Relaxed structures: Nb4AlC2As

In Nb4AlC2As, every Nb atom was replaced by Ti, Mo or W. Each began in the structure of Nb4AlC2As, and the atoms and the lattice relaxed within its symmetry.

Nb4AlC2As (P-6m2), relaxed in BEEF-vdW (VASP):
{"group": "P-6m2", "cell": {"a": 3.225, "c": 12.964}, "sites": [["Al", "1a", 0, 0, 0], ["As", "1d", "1/3", "2/3", 0.5], ["C", "2i", "2/3", "1/3", 0.259], ["Nb", "2g", 0, 0, 0.3524], ["Nb", "2h", "1/3", "2/3", 0.1694]]}

Ti4AlC2As (P-6m2), relaxed in BEEF-vdW (VASP):
{"group": "P-6m2", "cell": {"a": 3.117, "c": 13.011}, "sites": [["Al", "1a", 0, 0, 0], ["As", "1d", "1/3", "2/3", 0.5], ["C", "2i", "2/3", "1/3", 0.2608], ["Ti", "2g", 0, 0, 0.3493], ["Ti", "2h", "1/3", "2/3", 0.1736]]}

Mo4AlC2As (P-6m2), relaxed in PBEsol (our DFT code):
{"group": "P-6m2", "cell": {"a": 3.071, "c": 12.843}, "sites": [["Al", "1a", 0, 0, 0], ["As", "1d", "1/3", "2/3", 0.5], ["C", "2i", "2/3", "1/3", 0.2558], ["Mo", "2g", 0, 0, 0.346], ["Mo", "2h", "1/3", "2/3", 0.1681]]}

Mo4AlC2As (P-6m2), relaxed in BEEF-vdW (VASP):
{"group": "P-6m2", "cell": {"a": 3.103, "c": 12.974}, "sites": [["Al", "1a", 0, 0, 0], ["As", "1d", "1/3", "2/3", 0.5], ["C", "2i", "2/3", "1/3", 0.2552], ["Mo", "2g", 0, 0, 0.3449], ["Mo", "2h", "1/3", "2/3", 0.1674]]}

W4AlC2As (P-6m2), relaxed in PBEsol (our DFT code):
{"group": "P-6m2", "cell": {"a": 3.077, "c": 12.892}, "sites": [["Al", "1a", 0, 0, 0], ["As", "1d", "1/3", "2/3", 0.5], ["C", "2i", "2/3", "1/3", 0.2561], ["W", "2g", 0, 0, 0.3458], ["W", "2h", "1/3", "2/3", 0.1675]]}

W4AlC2As (P-6m2), relaxed in BEEF-vdW (VASP):
{"group": "P-6m2", "cell": {"a": 3.104, "c": 13.026}, "sites": [["Al", "1a", 0, 0, 0], ["As", "1d", "1/3", "2/3", 0.5], ["C", "2i", "2/3", "1/3", 0.2554], ["W", "2g", 0, 0, 0.3448], ["W", "2h", "1/3", "2/3", 0.1664]]}

Mo4AlC2As (P-6m2), held on the lattice of Nb4AlC2As, relaxed in r2SCAN (our DFT code):
{"group": "P-6m2", "cell": {"a": 3.229, "c": 12.86}, "sites": [["Al", "1a", 0, 0, 0], ["As", "1d", "1/3", "2/3", 0.5], ["C", "2i", "2/3", "1/3", 0.2589], ["Mo", "2g", 0, 0, 0.3471], ["Mo", "2h", "1/3", "2/3", 0.177]]}

Mo4AlC2As (P-6m2), held on the lattice of Nb4AlC2As, relaxed in PBEsol (our DFT code):
{"group": "P-6m2", "cell": {"a": 3.196, "c": 12.855}, "sites": [["Al", "1a", 0, 0, 0], ["As", "1d", "1/3", "2/3", 0.5], ["C", "2i", "2/3", "1/3", 0.2583], ["Mo", "2g", 0, 0, 0.3462], ["Mo", "2h", "1/3", "2/3", 0.1756]]}

Mo4AlC2As (P-6m2), held on the lattice of Nb4AlC2As, relaxed in BEEF-vdW (VASP):
{"group": "P-6m2", "cell": {"a": 3.226, "c": 12.962}, "sites": [["Al", "1a", 0, 0, 0], ["As", "1d", "1/3", "2/3", 0.5], ["C", "2i", "2/3", "1/3", 0.2573], ["Mo", "2g", 0, 0, 0.3447], ["Mo", "2h", "1/3", "2/3", 0.1739]]}
